Relaxed structures: CdZnIn4O8

One point defect at a time was put into CdZnIn4O8: In vacancy (4-fold site); In vacancy (6-fold site); H interstitial. The perfect cell has 28 atoms. Its lattice was held, and the atoms relaxed.

A neutral In vacancy (4-fold site) in CdZnIn4O8 (R3m), 28-atom cell, spin-polarized, relaxed in r2SCAN:
27
Lattice="-3.2293 5.5934 0 3.2293 5.5934 0 -3.2293 1.8645 -10.2795" pbc="T T T"
Cd 0 7.458 -10.201
Zn -3.229 5.593 -9.643
O -4.525 4.846 -8.276
O -1.934 4.846 -8.276
O -3.229 7.089 -8.276
O 0 7.458 -8.06
In -3.229 3.708 -6.959
In -4.862 6.536 -6.959
In -1.596 6.536 -6.959
O -3.229 5.593 -5.796
O -1.79 2.695 -5.742
O 0 5.796 -5.742
O -1.439 8.289 -5.742
Cd 0 3.729 -5.094
Zn 0 7.458 -4.434
In -3.229 5.593 -3.727
O -1.501 6.591 -3.144
O 1.501 6.591 -3.144
O 0 9.191 -3.144
O 0 3.729 -2.93
In -1.627 2.79 -1.833
In 0 5.607 -1.833
In -1.603 8.383 -1.833
O 0 7.458 -0.853
O 0 2.081 -0.601
O -1.427 4.553 -0.601
O 1.427 4.553 -0.601

A neutral In vacancy (4-fold site) in CdZnIn4O8 (R3m), 28-atom cell, spin-polarized, relaxed in PBEsol:
27
Lattice="-3.2275 5.5902 0 3.2275 5.5902 0 -3.2275 1.8634 -10.2653" pbc="T T T"
Cd 0 7.454 -10.19
Zn -3.228 5.59 -9.586
O -1.911 4.83 -8.275
O -3.228 7.111 -8.275
O -1.317 10.42 -8.275
O 0 7.454 -8.058
In -3.228 3.714 -6.973
In -4.852 6.528 -6.973
In -1.603 6.528 -6.973
O -3.228 5.59 -5.79
O -1.792 2.692 -5.731
O 0 5.796 -5.731
O -1.436 8.282 -5.731
Cd 0 3.727 -5.098
Zn 0 7.454 -4.435
In -3.228 5.59 -3.726
O -1.495 6.59 -3.141
O 1.495 6.59 -3.141
O 0 9.18 -3.141
O 0 3.727 -2.933
In -1.623 2.79 -1.822
In 0 5.601 -1.822
In -1.604 8.38 -1.822
O 0 7.454 -0.845
O 0 2.085 -0.581
O -1.422 4.548 -0.581
O 1.422 4.548 -0.581

A neutral In vacancy (6-fold site) in CdZnIn4O8 (R3m), 28-atom cell, spin-polarized, relaxed in r2SCAN:
27
Lattice="-3.2293 5.5934 0 3.2293 5.5934 0 -3.2293 1.8645 -10.2795" pbc="T T T"
Zn -3.274 5.619 -9.587
In -3.227 9.321 -8.867
O -1.729 4.727 -8.229
O -3.261 7.311 -8.23
O -1.503 10.355 -8.23
O -0.012 7.465 -8.12
In -3.245 3.724 -6.998
In -4.88 6.546 -6.962
In -1.618 6.542 -6.998
O -3.247 5.603 -5.865
O -1.494 8.32 -5.805
O -1.836 2.699 -5.739
O -0.026 5.834 -5.739
Cd -0.031 3.747 -5.075
Zn -0.127 7.531 -4.422
In -3.197 5.574 -3.753
O -1.411 6.48 -3.255
O 0.141 9.168 -3.255
O 1.559 6.557 -3.084
O -0.033 3.748 -2.944
In -1.639 2.8 -1.909
In -0.015 5.612 -1.909
O -1.42 4.549 -0.64
O 0.297 7.286 -0.596
O -0.118 2.067 -0.464
O 1.38 4.662 -0.464
Cd -3.157 5.552 0

A neutral In vacancy (6-fold site) in CdZnIn4O8 (R3m), 28-atom cell, spin-polarized, relaxed in PBEsol:
27
Lattice="-3.2275 5.5902 0 3.2275 5.5902 0 -3.2275 1.8634 -10.2653" pbc="T T T"
Zn -3.234 5.594 -9.597
In -3.218 9.311 -8.891
O -1.718 4.719 -8.213
O -3.253 7.302 -8.219
O -1.495 10.347 -8.219
O 0 7.454 -8.108
In -3.232 3.713 -6.991
In -4.863 6.534 -6.969
In -1.604 6.532 -6.991
O -3.231 5.592 -5.857
O -1.473 8.304 -5.78
O -1.812 2.683 -5.721
O -0.002 5.819 -5.721
Cd -0.006 3.73 -5.055
Zn -0.064 7.491 -4.423
In -3.168 5.556 -3.741
O -1.363 6.457 -3.281
O 0.182 9.132 -3.281
O 1.578 6.542 -3.073
O -0.078 3.772 -2.946
In -1.627 2.793 -1.863
In -0.005 5.603 -1.863
O 0.151 7.366 -0.652
O -1.48 4.581 -0.614
O -0.167 2.097 -0.433
O 1.328 4.687 -0.433
Cd 3.212 5.599 -0.028

A neutral H interstitial in CdZnIn4O8 (R3m), 28-atom cell, relaxed in r2SCAN:
29
Lattice="-3.2293 5.5934 0 3.2293 5.5934 0 -3.2293 1.8645 -10.2795" pbc="T T T"
Cd -0.299 7.633 -10.194
H -4.651 6.392 -10.031
Zn -2.852 5.38 -9.453
In -3.067 9.23 -8.843
O -3.106 7.188 -8.273
O -1.319 10.288 -8.275
O -1.556 4.63 -8.144
O 0.099 7.403 -8.1
In -4.749 6.474 -6.986
In -3.124 3.646 -6.928
In -1.488 6.479 -6.927
O -3.132 5.539 -5.821
O -1.696 2.613 -5.729
O 0.121 5.759 -5.728
O -1.351 8.24 -5.729
Cd -3.153 9.28 -5.126
Zn 0.086 7.41 -4.456
In -3.202 5.576 -3.73
O -1.474 6.592 -3.086
O 1.524 6.576 -3.07
O 0.012 9.164 -3.09
O -0.036 3.749 -2.944
In -1.613 2.791 -1.873
In 0.002 5.593 -1.869
In -1.624 8.395 -1.894
O -1.686 4.696 -0.671
O 0.014 7.449 -0.683
O -0.014 2.162 -0.608
O 1.353 4.527 -0.609

A neutral H interstitial in CdZnIn4O8 (R3m), 28-atom cell, relaxed in PBEsol:
29
Lattice="-3.2275 5.5902 0 3.2275 5.5902 0 -3.2275 1.8634 -10.2653" pbc="T T T"
Cd -0.291 7.626 -10.188
H -4.632 6.363 -10.005
Zn -2.84 5.374 -9.438
In -3.06 9.223 -8.828
O -3.108 7.179 -8.27
O -1.315 10.293 -8.275
O -1.552 4.626 -8.13
O 0.09 7.405 -8.095
In -4.751 6.475 -6.978
In -3.127 3.647 -6.918
In -1.491 6.479 -6.916
O -3.135 5.539 -5.813
O -1.697 2.614 -5.716
O 0.119 5.757 -5.716
O -1.359 8.241 -5.714
Cd -3.158 9.28 -5.125
Zn 0.084 7.407 -4.446
In -3.202 5.574 -3.72
O -1.468 6.588 -3.089
O 1.519 6.573 -3.068
O 0.014 9.153 -3.094
O -0.034 3.746 -2.948
In -1.611 2.79 -1.867
In 0.001 5.587 -1.861
In -1.622 8.39 -1.896
O -1.689 4.692 -0.664
O 0.012 7.445 -0.681
O -0.01 2.158 -0.602
O 1.359 4.524 -0.604
